NbVW2 (Fm-3m)

NbVW2 was built from NbVMo2 (Fm-3m) by replacing Mo by W.

Method
The geometry is from r2SCAN (our DFT code, 500 eV cutoff) under symmetry constraints. Values from the hybrid HSE06 (our DFT code) follow a separate relaxation.

Computing times, on virtual CPUs of a shared AMD EPYC server
Method | k-points | One run
r2SCAN (our DFT code) | 11×11×11 | 23 s on 1 CPU
OFR2 (VASP) | 11×11×11 | not given
r2SCAN+SOC (our DFT code) | 11×11×11 | 37 s on 1 CPU
HSE06 (our DFT code) | 9×9×9 | 26 s on 4 CPUs
One run is the wall time to compute the 4-atom cell from scratch, at fixed geometry with those k-points, plus any analysis of its bands, orbitals and charges, which differs between methods.

The plasma energy is the unscreened one, from the bands' slopes on the Fermi surface, which was sampled on a fine grid of its own, and not on the k-mesh. It is not the plasmon's energy, which is shifted by transitions between bands. Among metals that have been measured, Drude fits to optical data mostly come within 10% of such values for simple and noble metals. They are up to about 40% lower for transition metals and their compounds, and lower still for strongly correlated ones. Spin-orbit coupling can matter with W: in tests on metals with 5d elements, it lowered the plasma energy by 5% typically and 17% at most. The resistivity is only the part that phonons cause in a perfect, ordered crystal, by the Boltzmann equation with harmonic phonons and no thermal expansion. In tests, half of 74 compounds measured 1.1 to 2 times r2SCAN's value, or 1.2 to 2.1 times PBEsol's, in part from their defects. A quarter measured more, carbides often several times as much, and a few about a third less than was computed. Spin-orbit coupling is left out, and can matter with W: in tests with Ta, W, Re, Ir and Pt, leaving it out put the resistivity 4 to 36% low. HSE06 tends to make a metal's bands too wide and its moments too large, so a GGA is often nearer to measurement.

Structure
data_NbVW2
_symmetry_space_group_name_H-M 'Fm-3m'
_symmetry_Int_Tables_number 225
_cell_length_a 6.3
_cell_length_b 6.3
_cell_length_c 6.3
_cell_angle_alpha 90
_cell_angle_beta 90
_cell_angle_gamma 90
loop_
_atom_site_label
_atom_site_fract_x
_atom_site_fract_y
_atom_site_fract_z
V1 0 0 0.5
Nb1 0 0 0
W1 0.25 0.25 0.25

Properties
Method | Formation energy (eV/atom) | Volume per atom (Å³) | Resistivity from phonons at 300 K (mean over directions), in μΩ cm | Drude plasma energy (mean over directions), in eV
r2SCAN | −0.016 | 15.63 | 7.4 | 7.60
HSE06 | −0.012 | 15.48 | n/a | n/a

It has no band gap in r2SCAN, and the states at the Fermi level are mainly W d and V d. It has none in HSE06 either. PBEsol in our DFT code disagrees on the resistivity from phonons at 300 K (mean over directions), giving 5.5 μΩ cm.

Stability
At 0 K, r2SCAN finds no imaginary vibration in a supercell of 256 atoms.